Relaxed structures: RbBr

Shear strain was applied to RbBr between [001] and [110]. The strain is the decrease of the right angle between them, in hundredths of a radian. Only the atoms relaxed in the strained cells.

RbBr (Pm-3m), relaxed in LDA (Quantum ESPRESSO):
{"group": "Pm-3m", "cell": {"a": 3.964}, "sites": [["Br", "1b", 0.5, 0.5, 0.5], ["Rb", "1a", 0, 0, 0]]}

RbBr (Pm-3m), +2.25% shear strain between [001] and [110], relaxed in LDA (Quantum ESPRESSO):
{"group": "C2/m", "cell": {"a": 5.607, "b": 5.607, "c": 3.965, "beta": 91.29}, "sites": [["Br", "2d", 0, 0.5, 0.5], ["Rb", "2a", 0, 0, 0]]}

RbBr (Pm-3m), +2.25% shear strain between [001] and [110], relaxed in r2SCAN (VASP):
{"group": "C2/m", "cell": {"a": 5.839, "b": 5.838, "c": 4.129, "beta": 91.29}, "sites": [["Br", "2d", 0, 0.5, 0.5], ["Rb", "2a", 0, 0, 0]]}

RbBr (Pm-3m), +2.25% shear strain between [001] and [110], relaxed in PBE (CP2K):
{"group": "C2/m", "cell": {"a": 5.952, "b": 5.951, "c": 4.209, "beta": 91.29}, "sites": [["Br", "2d", 0, 0.5, 0.5], ["Rb", "2a", 0, 0, 0]]}

RbBr (Pm-3m), +4.5% shear strain between [001] and [110], relaxed in LDA (Quantum ESPRESSO):
{"group": "C2/m", "cell": {"a": 5.608, "b": 5.607, "c": 3.965, "beta": 92.58}, "sites": [["Br", "2d", 0, 0.5, 0.5], ["Rb", "2a", 0, 0, 0]]}

RbBr (Pm-3m), +4.5% shear strain between [001] and [110], relaxed in r2SCAN (VASP):
{"group": "C2/m", "cell": {"a": 5.84, "b": 5.838, "c": 4.129, "beta": 92.58}, "sites": [["Br", "2d", 0, 0.5, 0.5], ["Rb", "2a", 0, 0, 0]]}

RbBr (Pm-3m), +4.5% shear strain between [001] and [110], relaxed in PBE (CP2K):
{"group": "C2/m", "cell": {"a": 5.953, "b": 5.951, "c": 4.209, "beta": 92.58}, "sites": [["Br", "2d", 0, 0.5, 0.5], ["Rb", "2a", 0, 0, 0]]}

RbBr (Pm-3m), +6.75% shear strain between [001] and [110], relaxed in LDA (Quantum ESPRESSO):
{"group": "C2/m", "cell": {"a": 5.61, "b": 5.607, "c": 3.967, "beta": 93.87}, "sites": [["Br", "2d", 0, 0.5, 0.5], ["Rb", "2a", 0, 0, 0]]}

RbBr (Pm-3m), +6.75% shear strain between [001] and [110], relaxed in PBEsol (VASP):
{"group": "C2/m", "cell": {"a": 5.768, "b": 5.765, "c": 4.079, "beta": 93.87}, "sites": [["Br", "2d", 0, 0.5, 0.5], ["Rb", "2a", 0, 0, 0]]}

RbBr (Pm-3m), +6.75% shear strain between [001] and [110], relaxed in r2SCAN (VASP):
{"group": "C2/m", "cell": {"a": 5.842, "b": 5.838, "c": 4.131, "beta": 93.87}, "sites": [["Br", "2d", 0, 0.5, 0.5], ["Rb", "2a", 0, 0, 0]]}

RbBr (Pm-3m), +6.75% shear strain between [001] and [110], relaxed in PBE (CP2K):
{"group": "C2/m", "cell": {"a": 5.955, "b": 5.951, "c": 4.211, "beta": 93.87}, "sites": [["Br", "2d", 0, 0.5, 0.5], ["Rb", "2a", 0, 0, 0]]}
